Relaxed structures: AgCu2PS4

In AgCu2PS4, one Ag atom in 4 was replaced by Cd, Au or Pb. All runs used one cell of 32 atoms, in which the atoms and the lattice relaxed.

Cd substituting for Ag in AgCu2PS4 (Pmn21), 1 in 4, relaxed in r2SCAN:
32
Lattice="0 -6.3147 -6.2769 0 6.1654 -6.1239 7.6994 0.0747 6.2004" pbc="T T T"
S 0 -0.995 -9.856
P 0 1.002 -9.266
S 0 -4.43 -7.163
S 0 1.106 -7.159
S 2.365 -2.254 -7.096
S 3.843 0.827 -6.725
Cd 0 -1.433 -6.376
P 3.936 -1.189 -6.253
Cu 1.868 1.99 -6.183
Cu 1.945 -4.41 -6.076
Ag 0 5.642 -6.142
S 3.847 -1.459 -4.197
S 3.853 4.781 -4.121
S 0 -1.002 -3.898
S 1.674 2.051 -3.909
S 1.73 -4.24 -3.815
S 5.97 2 -3.738
Cu 5.778 -2.062 -3.155
Ag 3.98 -5.421 -3.121
Cu 1.872 -2.018 -3.121
P 0 1.083 -3.065
Cu 1.921 4.178 -3.079
Ag 3.719 0.819 -3.045
Cu 5.828 4.222 -3.044
S 5.334 -2.179 -0.895
S 2.027 -1.992 -0.826
S 5.673 4.248 -0.749
S 3.857 0.902 -0.525
P 3.763 -1.115 -0.053
Cu 5.831 2.065 0.018
Cu 5.755 -4.336 0.124
S 6.025 2.125 2.291

Cd substituting for Ag in AgCu2PS4 (Pmn21), 1 in 4, relaxed in PBEsol:
32
Lattice="0 -6.2749 -6.2191 0 6.1281 -6.0691 7.5845 0.0734 6.1441" pbc="T T T"
S 0 -1.001 -9.8
P 0 1.001 -9.196
S 0 -4.441 -7.106
S 0 1.121 -7.083
S 2.298 -2.271 -7.027
S 3.775 0.842 -6.698
Cd 0 -1.367 -6.322
P 3.874 -1.175 -6.197
Cu 1.852 1.983 -6.122
Ag 0 5.606 -6.084
Cu 1.931 -4.376 -6.019
S 3.793 -1.431 -4.129
S 3.792 4.771 -4.054
S 0 -1.019 -3.859
S 1.68 2.043 -3.872
S 1.743 -4.198 -3.788
S 5.842 2.003 -3.713
Ag 3.911 -5.398 -3.098
Cu 5.702 -2.057 -3.112
Cu 1.855 -2.013 -3.083
Ag 3.673 0.803 -3.023
P 0 1.058 -3.027
Cu 1.882 4.144 -3.037
Cu 5.73 4.188 -3.008
S 5.286 -2.197 -0.883
S 1.965 -1.988 -0.817
S 5.62 4.213 -0.742
S 3.809 0.916 -0.554
P 3.71 -1.102 -0.053
Cu 5.732 2.057 0.022
Cu 5.653 -4.303 0.125
S 5.905 2.117 2.272

Au substituting for Ag in AgCu2PS4 (Pmn21), 1 in 4, relaxed in r2SCAN:
32
Lattice="0 -6.2661 -6.1796 0 6.2729 -6.1866 7.6004 -0.0034 6.1831" pbc="T T T"
S 0 -0.842 -9.852
P 0 1.165 -9.32
S 0 -4.915 -7.232
S 0 1.353 -7.242
S 2.074 -2.082 -6.971
S 3.807 0.847 -6.736
Cu 1.904 -4.24 -6.173
P 3.785 -1.166 -6.208
Cu 1.907 1.99 -6.159
Ag 0 5.299 -6.182
Au 0 -0.835 -6.037
S 3.797 -1.379 -4.142
S 3.803 4.89 -4.146
S 1.68 -4.156 -3.897
S 1.679 2.126 -3.89
S 5.921 2.114 -3.901
S 0 -0.857 -3.64
Ag 3.801 -5.338 -3.056
Cu 1.894 -2.013 -3.065
Cu 5.71 -1.991 -3.061
Ag 3.799 0.931 -3.06
P 0 1.182 -3.118
Cu 1.89 4.279 -3.064
Cu 5.706 4.256 -3.068
S 2.147 -2.137 -0.803
S 5.526 -2.085 -0.788
S 5.453 4.133 -0.806
S 3.793 0.843 -0.553
Cu 5.696 -4.243 0.01
P 3.815 -1.169 -0.025
Cu 5.693 1.986 0.024
S 5.921 2.122 2.294

Au substituting for Ag in AgCu2PS4 (Pmn21), 1 in 4, relaxed in PBEsol:
32
Lattice="0 -6.2318 -6.1228 0 6.2379 -6.1291 7.4893 -0.0031 6.1259" pbc="T T T"
S 0 -0.857 -9.785
P 0 1.152 -9.228
S 0 -4.899 -7.139
S 0 1.325 -7.142
S 2.02 -2.087 -6.91
S 3.749 0.867 -6.703
P 3.734 -1.147 -6.151
Cu 1.883 -4.213 -6.106
Cu 1.883 1.992 -6.096
Ag 0 5.296 -6.126
Au 0 -0.88 -6.03
S 3.741 -1.35 -4.076
S 3.748 4.885 -4.079
S 1.688 -4.121 -3.858
S 1.688 2.123 -3.853
S 5.801 2.113 -3.861
S 0 -0.871 -3.639
P 0 1.163 -3.092
Ag 3.746 -5.319 -3.035
Cu 1.86 -2.006 -3.03
Cu 5.631 -1.989 -3.031
Ag 3.743 0.916 -3.038
Cu 1.858 4.246 -3.034
Cu 5.629 4.228 -3.033
S 2.077 -2.128 -0.792
S 5.469 -2.09 -0.784
S 5.413 4.107 -0.795
S 3.74 0.864 -0.577
Cu 5.606 -4.216 0.02
P 3.755 -1.15 -0.025
Cu 5.607 1.989 0.029
S 5.801 2.12 2.273

Pb substituting for Ag in AgCu2PS4 (Pmn21), 1 in 4, relaxed in r2SCAN:
32
Lattice="0 -6.2918 -6.2605 0 6.1961 -6.1627 7.8262 0.0479 6.2116" pbc="T T T"
S 0 -0.919 -9.793
P 0 1.122 -9.259
S 2.625 -2.367 -7.184
S 0 1.358 -7.195
S 0 -4.451 -7.094
S 3.909 0.821 -6.741
Pb 0 -1.51 -6.497
P 4.044 -1.204 -6.271
Cu 1.956 2.027 -6.224
Ag 0 5.657 -6.092
Cu 1.977 -4.408 -6.045
S 3.912 -1.447 -4.204
S 3.914 4.797 -4.155
S 1.694 2.078 -3.949
S 1.757 -4.207 -3.793
S 0 -0.945 -3.779
S 6.069 2.037 -3.744
Cu 5.887 -2.029 -3.181
Ag 4.075 -5.406 -3.106
Cu 1.915 -1.982 -3.109
Ag 3.751 0.838 -3.057
P 0 1.135 -3.109
Cu 1.939 4.215 -3.132
Cu 5.911 4.262 -3.06
S 5.201 -2.319 -0.973
S 1.999 -1.955 -0.786
S 5.827 4.289 -0.737
S 3.917 0.869 -0.529
P 3.782 -1.156 -0.059
Cu 5.87 2.075 -0.012
Cu 5.849 -4.36 0.166
S 6.132 2.126 2.263

Pb substituting for Ag in AgCu2PS4 (Pmn21), 1 in 4, relaxed in PBEsol:
32
Lattice="0 -6.2454 -6.1888 0 6.1543 -6.0961 7.7134 0.0455 6.1425" pbc="T T T"
S 0 -0.924 -9.716
P 0 1.12 -9.159
S 2.597 -2.399 -7.111
S 0 1.339 -7.087
S 0 -4.451 -7.029
S 3.846 0.842 -6.693
Pb 0 -1.506 -6.468
P 3.988 -1.185 -6.199
Cu 1.935 2.029 -6.152
Cu 1.956 -4.371 -5.968
Ag 0 5.622 -6.021
S 3.858 -1.414 -4.122
S 3.856 4.786 -4.076
S 1.707 2.075 -3.9
S 0 -0.951 -3.762
S 1.77 -4.159 -3.746
S 5.943 2.041 -3.7
Ag 4.004 -5.373 -3.074
Cu 1.891 -1.962 -3.07
Cu 5.812 -2.017 -3.124
P 0 1.12 -3.069
Cu 1.901 4.183 -3.077
Ag 3.71 0.827 -3.027
Cu 5.823 4.238 -3.024
S 5.116 -2.354 -0.968
S 1.932 -1.944 -0.78
S 5.782 4.256 -0.733
S 3.867 0.888 -0.55
P 3.725 -1.14 -0.057
Cu 5.778 2.074 -0.01
Cu 5.758 -4.325 0.174
S 6.007 2.12 2.242
